Crystal record: CoNi2Au3Sn6 (C2/m)

The starting structure is that of NiAuSn2 (P-3m1), with 1/3 of the Ni replaced by Co in one ordered arrangement.

r2SCAN: meta-GGA DFT (our DFT code), gave the structure
PBEsol: plane-wave DFT (our DFT code), relaxed for itself
SevenNet-0: machine-learned potential, relaxed for itself
HSE06: hybrid DFT (our DFT code), relaxed for itself

Computing times, on virtual CPUs of a shared AMD EPYC server
Method | k-points | One run
r2SCAN (our DFT code) | 8×8×4 | 1.7 min on 2 CPUs
PBEsol (our DFT code) | 8×8×4 | 58 s on 4 CPUs
v2-sregTM (VASP) | 8×8×4 | not given
r2SCAN (our DFT code, second run) | 8×8×4 | 61 s on 2 CPUs
HSE06 (our DFT code) | 8×8×4 | 2.6 min on 16 CPUs
SevenNet-0 | n/a | under 1 s on 1 CPU
One run is the wall time to compute the 12-atom cell from scratch, at fixed geometry with those k-points, plus any analysis of its bands, orbitals and charges, which differs between methods.

The properties listed below are for a state with no moment on Co or Ni. HSE06 tends to make a metal's bands too wide and its moments too large, so a GGA is often nearer to measurement. The density of states is a broadened average over interpolated bands, and can be 20% or more from the value at the Fermi level itself. The k-mesh alone can make changes of about 3% in the density of states, so its trend here is hardly resolved.

The crystal is monoclinic, C2/m (No. 12), with a = 12.752 Å, b = 4.122 Å, c = 8.886 Å, β = 92.3°. Its sites are Co 2a (0, 0, 0); Ni 4i (0.3333, 0, 0.666); Sn 4i (0.0397, 0, 0.289), 4i (0.2922, 0, 0.374), 4i (0.6226, 0, 0.041); Au 4i (0.8313, 0, 0.165), 2d (0, 1/2, 1/2).

At 0 K, PBEsol finds no imaginary vibration at the zone centre.

Method | Formation energy (eV/atom) | Bulk modulus (GPa) | Density of states within 0.4 eV of E_F (states/eV per atom) | Shear modulus (GPa)
r2SCAN | −0.147 | n/a | 0.46 | n/a
PBEsol | −0.248 | 116 | 0.48 | 47
SevenNet-0 | −0.218 | 94 | n/a | 25
HSE06 | −0.147 | 112 | 0.35 | 45